Relaxed structures: Hf3N2O3

A uniaxial stress strained Hf3N2O3 along [001]. Positive strain is tensile. Indices refer to the conventional cell of the ordered crystal (Cmcm). The atoms and the rest of the lattice relaxed, so that the only stress is the imposed one.

Hf3N2O3 (Cmcm), relaxed in r2SCAN (VASP):
{"group": "Cmcm", "cell": {"a": 4.022, "b": 10.46, "c": 10.486}, "sites": [["Hf", "4c", 0, 0.1919, 0.25], ["Hf", "8f", 0, 0.1438, 0.5573], ["N", "8f", 0, 0.3012, 0.0789], ["O", "4c", 0, 0.2483, 0.75], ["O", "8f", 0, 0.0437, 0.116]]}

Hf3N2O3 (Cmcm), +0.75% uniaxial strain along [001], relaxed in r2SCAN (VASP):
{"group": "Cmcm", "cell": {"a": 4.012, "b": 10.451, "c": 10.565}, "sites": [["Hf", "4c", 0, 0.1916, 0.25], ["Hf", "8f", 0, 0.1438, 0.5569], ["N", "8f", 0, 0.3006, 0.0793], ["O", "4c", 0, 0.2481, 0.75], ["O", "8f", 0, 0.0437, 0.1157]]}

Hf3N2O3 (Cmcm), +0.75% uniaxial strain along [001], relaxed in PBE (VASP):
{"group": "Cmcm", "cell": {"a": 4.033, "b": 10.532, "c": 10.644}, "sites": [["Hf", "4c", 0, 0.1916, 0.25], ["Hf", "8f", 0, 0.144, 0.5563], ["N", "8f", 0, 0.3, 0.0794], ["O", "4c", 0, 0.2481, 0.75], ["O", "8f", 0, 0.0435, 0.1157]]}

Hf3N2O3 (Cmcm), +1.5% uniaxial strain along [001], relaxed in r2SCAN (VASP):
{"group": "Cmcm", "cell": {"a": 4.002, "b": 10.442, "c": 10.643}, "sites": [["Hf", "4c", 0, 0.1913, 0.25], ["Hf", "8f", 0, 0.1438, 0.5565], ["N", "8f", 0, 0.3, 0.0797], ["O", "4c", 0, 0.2479, 0.75], ["O", "8f", 0, 0.0437, 0.1154]]}

Hf3N2O3 (Cmcm), +1.5% uniaxial strain along [001], relaxed in PBE (VASP):
{"group": "Cmcm", "cell": {"a": 4.022, "b": 10.524, "c": 10.724}, "sites": [["Hf", "4c", 0, 0.1912, 0.25], ["Hf", "8f", 0, 0.144, 0.5559], ["N", "8f", 0, 0.2994, 0.0798], ["O", "4c", 0, 0.248, 0.75], ["O", "8f", 0, 0.0435, 0.1153]]}

Hf3N2O3 (Cmcm), +2.25% uniaxial strain along [001], relaxed in r2SCAN (VASP):
{"group": "Cmcm", "cell": {"a": 3.991, "b": 10.435, "c": 10.722}, "sites": [["Hf", "4c", 0, 0.191, 0.25], ["Hf", "8f", 0, 0.1437, 0.5561], ["N", "8f", 0, 0.2994, 0.08], ["O", "4c", 0, 0.2477, 0.75], ["O", "8f", 0, 0.0437, 0.1151]]}

Hf3N2O3 (Cmcm), +2.25% uniaxial strain along [001], relaxed in PBE (VASP):
{"group": "Cmcm", "cell": {"a": 4.012, "b": 10.517, "c": 10.803}, "sites": [["Hf", "4c", 0, 0.1909, 0.25], ["Hf", "8f", 0, 0.1439, 0.5554], ["N", "8f", 0, 0.2988, 0.0801], ["O", "4c", 0, 0.2479, 0.75], ["O", "8f", 0, 0.0434, 0.115]]}

Hf3N2O3 (Cmcm), +2.25% uniaxial strain along [001], other dimensions held, relaxed in r2SCAN (VASP):
{"group": "Cmcm", "cell": {"a": 4.022, "b": 10.46, "c": 10.722}, "sites": [["Hf", "4c", 0, 0.1913, 0.25], ["Hf", "8f", 0, 0.144, 0.5561], ["N", "8f", 0, 0.2996, 0.0799], ["O", "4c", 0, 0.2484, 0.75], ["O", "8f", 0, 0.0437, 0.1149]]}

Hf3N2O3 (Cmcm), +2.25% uniaxial strain along [001], other dimensions held, relaxed in PBE (VASP):
{"group": "Cmcm", "cell": {"a": 4.044, "b": 10.54, "c": 10.803}, "sites": [["Hf", "4c", 0, 0.1912, 0.25], ["Hf", "8f", 0, 0.1442, 0.5554], ["N", "8f", 0, 0.2991, 0.0799], ["O", "4c", 0, 0.2486, 0.75], ["O", "8f", 0, 0.0435, 0.1148]]}
